WFe2Zn (P4/mmm)

WFe2Zn was derived from WCo2Zn (P4/mmm) by replacing Co by Fe.

Method
Our DFT code relaxed the cell in PBEsol, with our DFT code's soft PAW datasets, plane waves to 420 eV, Gaussian smearing of 0.1 eV. A copy was also relaxed with the hybrid HSE12 (our DFT code) and the machine-learned potential PET-OMat-S.

Computing times, on virtual CPUs of a shared AMD EPYC server
Method | k-points | One run
PBEsol (our DFT code) | 13×13×5 | 23 s on 1 CPU
HSE12 (our DFT code) | 11×11×4 | 49 s on 6 CPUs
PET-OMat-S | n/a | under 1 s on 1 CPU
One run is the wall time to compute the 4-atom cell from scratch, at fixed geometry with those k-points, plus any analysis of its bands, orbitals and charges, which differs between methods.

PBEsol: This metal's shear constants change too much with the k-mesh or smearing to give. HSE12 tends to make a metal's bands too wide and its moments too large, so a GGA is often nearer to measurement. HSE12 is a refit of the screened hybrid HSE06, with more exact exchange. The spins were started parallel, and another order may lie lower.

Structure
The crystal is tetragonal (P4/mmm). Its primitive cell in JSON:
{"lattice_angstrom": [[-2.6836, 0.0, 0.0], [0.0, -2.6836, 0.0], [0.0, 0.0, 6.8873]], "species": ["Fe", "Fe", "Zn", "W"], "fractional": [[0.5, 0.5, 0.2581], [0.5, 0.5, 0.7419], [0.0, 0.0, 0.5], [0.0, 0.0, 0.0]]}

Properties
Formation energy (eV/atom): PBEsol gives 0.127, PET-OMat-S gives 0.138
Spin moment per atom (μB): PBEsol gives 0.62, HSE12 gives 1.45
Volume per atom (Å³): PBEsol gives 12.40, PET-OMat-S gives 13.21
Bulk modulus (GPa): PBEsol gives 201, PET-OMat-S gives 141

It has no band gap in PBEsol, and the states at the Fermi level are mainly Fe d. It has none in HSE12 either. LDA in the program VASP has no result, as it relaxes the crystal to another structure. r2SCAN-L in the program VASP has no result, as it failed a test of convergence.

Stability
At 0 K, PBEsol finds no imaginary vibration at the zone centre, though HSE12 finds it unstable against strain. In PBEsol it is unstable against its elements.